Relaxed structures: FeBr2

Biaxial strain was applied to a sheet of FeBr2 in its plane. Positive strain is tensile. Only the atoms relaxed in the strained cells.

A sheet of FeBr2, spin-polarized, relaxed in PBEsol (VASP):
3
Lattice="3.6231 0 0 -1.8115 3.1377 0 0 0 16.0147" pbc="T T F"
Br 1.812 1.046 6.511
Fe 0 0 8.007
Br 0 2.092 9.503

A sheet of FeBr2, spin-polarized, relaxed in RPBE (GPAW):
3
Lattice="3.823 0 0 -1.9115 3.3108 0 0 0 16.0147" pbc="T T F"
Br 1.912 1.104 6.51
Fe 0 0 8.007
Br 0 2.207 9.505

A sheet of FeBr2, spin-polarized, relaxed in LDA (SIESTA):
3
Lattice="3.5681 0 0 -1.7841 3.0901 0 0 0 16.0147" pbc="T T F"
Br 1.784 1.03 6.502
Fe 0 0 8.007
Br 0 2.06 9.513

A sheet of FeBr2, +1% biaxial strain in its plane, spin-polarized, relaxed in PBEsol (VASP):
3
Lattice="3.6593 0 0 -1.8297 3.1691 0 0 0 16.0147" pbc="T T F"
Br 1.83 1.056 6.527
Fe 0 0 8.007
Br 0 2.113 9.488

A sheet of FeBr2, +1% biaxial strain in its plane, spin-polarized, relaxed in r2SCAN (VASP):
3
Lattice="3.763 0 0 -1.8815 3.2588 0 0 0 16.0147" pbc="T T F"
Br 1.881 1.086 6.538
Fe 0 0 8.007
Br 0 2.173 9.477

A sheet of FeBr2, +1% biaxial strain in its plane, spin-polarized, relaxed in LDA (SIESTA):
3
Lattice="3.6038 0 0 -1.8019 3.1209 0 0 0 16.0147" pbc="T T F"
Br 1.802 1.04 6.518
Fe 0 0 8.007
Br 0 2.081 9.497

A sheet of FeBr2, +2% biaxial strain in its plane, spin-polarized, relaxed in PBEsol (VASP):
3
Lattice="3.6955 0 0 -1.8478 3.2004 0 0 0 16.0147" pbc="T T F"
Br 1.848 1.067 6.543
Fe 0 0 8.007
Br 0 2.134 9.472

A sheet of FeBr2, +2% biaxial strain in its plane, spin-polarized, relaxed in r2SCAN (VASP):
3
Lattice="3.8002 0 0 -1.9001 3.2911 0 0 0 16.0147" pbc="T T F"
Br 1.9 1.097 6.552
Fe 0 0 8.007
Br 0 2.194 9.462

A sheet of FeBr2, +2% biaxial strain in its plane, spin-polarized, relaxed in LDA (SIESTA):
3
Lattice="3.6394 0 0 -1.8197 3.1519 0 0 0 16.0147" pbc="T T F"
Br 1.82 1.051 6.533
Fe 0 0 8.007
Br 0 2.101 9.482

A sheet of FeBr2, +3% biaxial strain in its plane, spin-polarized, relaxed in PBEsol (VASP):
3
Lattice="3.7318 0 0 -1.8659 3.2318 0 0 0 16.0147" pbc="T T F"
Br 1.866 1.077 6.558
Fe 0 0 8.007
Br 0 2.155 9.457

A sheet of FeBr2, +3% biaxial strain in its plane, spin-polarized, relaxed in RPBE (GPAW):
3
Lattice="3.9378 0 0 -1.9689 3.4102 0 0 0 16.0147" pbc="T T F"
Br 1.969 1.137 6.555
Fe 0 0 8.007
Br 0 2.273 9.46

A sheet of FeBr2, +3% biaxial strain in its plane, spin-polarized, relaxed in r2SCAN (VASP):
3
Lattice="3.8375 0 0 -1.9187 3.3234 0 0 0 16.0147" pbc="T T F"
Br 1.919 1.108 6.567
Fe 0 0 8.007
Br 0 2.216 9.448

A sheet of FeBr2, +3% biaxial strain in its plane, spin-polarized, relaxed in LDA (SIESTA):
3
Lattice="3.6751 0 0 -1.8376 3.1827 0 0 0 16.0147" pbc="T T F"
Br 1.838 1.061 6.549
Fe 0 0 8.007
Br 0 2.122 9.466
